Crystal record: LuScMn2Ru2Si2Ge2 (P2)

This crystal was built from ScMnRuSi2 (I-4m2) by replacing 50% of the Sc by Lu in an ordered pattern, then making a 2 + 2 superlattice of Si and Ge (001) planes ({110} on the underlying tetragonal axes).

Our DFT code relaxed the cell in r2SCAN, with our DFT code's soft PAW datasets, plane waves to 500 eV, Gaussian smearing of 0.1 eV. That geometry also served for the hybrid HSE06 (our DFT code).

Computing times, on virtual CPUs of a shared AMD EPYC server
Method | k-points | One run
r2SCAN (our DFT code) | 7×7×3 | 2.7 min on 6 CPUs
r2SCAN (VASP) | 7×7×3 | not given
r2SCAN (our DFT code, second run) | 7×7×3 | 2.5 min on 4 CPUs
HSE06 (our DFT code) | 7×7×3 | 3.5 min on 16 CPUs
PBEsol+DMFT (w2dynamics) | 8×6×4 | not given
One run is the wall time to compute the 20-atom cell from scratch, at fixed geometry with those k-points, plus any analysis of its bands, orbitals and charges, which differs between methods. DMFT's k-points and times are for primitive cells, which can have fewer atoms, and one run covers its bands and all the iterations of its loop.

r2SCAN tends to overstate a metal's moments. The formation energy's elemental references include antiferromagnetic fcc Mn. HSE06 tends to make a metal's bands too wide and its moments too large, so a GGA is often nearer to measurement. The density of states is a broadened average over interpolated bands, and can be 20% or more from the value at the Fermi level itself. Bulk LuScMn2Ru2Si2Ge2 (2 + 2 superlattice) was computed with parallel spins. At its relaxed geometry under PBEsol, the lower of two antiparallel starts ends about 70 meV per magnetic atom higher, and no other order was tried. That test may not hold for r2SCAN, which finds much larger moments.

Property | r2SCAN | HSE06
Formation energy (eV/atom) | −0.683 | n/a
Spin moment per atom (μB) | 0.58 | 0.61
Volume per atom (Å³) | 16.11 | n/a
Density of states within 0.4 eV of E_F (states/eV per atom) | 0.37 | 0.30

It has no band gap in r2SCAN. It has none in HSE06 either. OptPBE-vdW in the program VASP disagrees on the density of states within 0.4 eV of E_F, giving 0.50 states/eV per atom. Dynamical mean-field theory (PBEsol+DMFT in w2dynamics; U = 6 eV and J = 0.76 eV on Mn d; U = 4.7 eV and J = 0.62 eV on Ru d; no 4f states) describes the paramagnet at 600 K. Such results depend on U and J. The paramagnet is a bad metal, in which d electrons of Mn scatter too strongly to form quasiparticles, so it has no mass enhancement. It has unscreened d moments of up to 2.8 μB.

At 0 K, the machine-learned potential MACE-MPA-0 finds no imaginary vibration in a supercell of 80 atoms.

The crystal is monoclinic, P2 (No. 3), with a = 5.556 Å, b = 11.144 Å, c = 5.900 Å, β = 118.1°. Its sites are Ge 2e (0.616, 0.0023, 0.233), 2e (0.116, 0.7479, 0.232); Si 2e (0.615, 0.4978, 0.231), 2e (0.115, 0.2521, 0.230); Lu 1a (0, 0.0038, 0), 1a (0, 0.4967, 0); Sc 1c (1/2, 0.7449, 0), 1c (1/2, 0.2543, 0); Mn 1d (1/2, 0.8743, 1/2), 1d (1/2, 0.3744, 1/2), 1b (0, 0.6209, 1/2), 1b (0, 0.1305, 1/2); Ru 1b (0, 0.8745, 1/2), 1b (0, 0.3745, 1/2), 1d (1/2, 0.6185, 1/2), 1d (1/2, 0.1326, 1/2).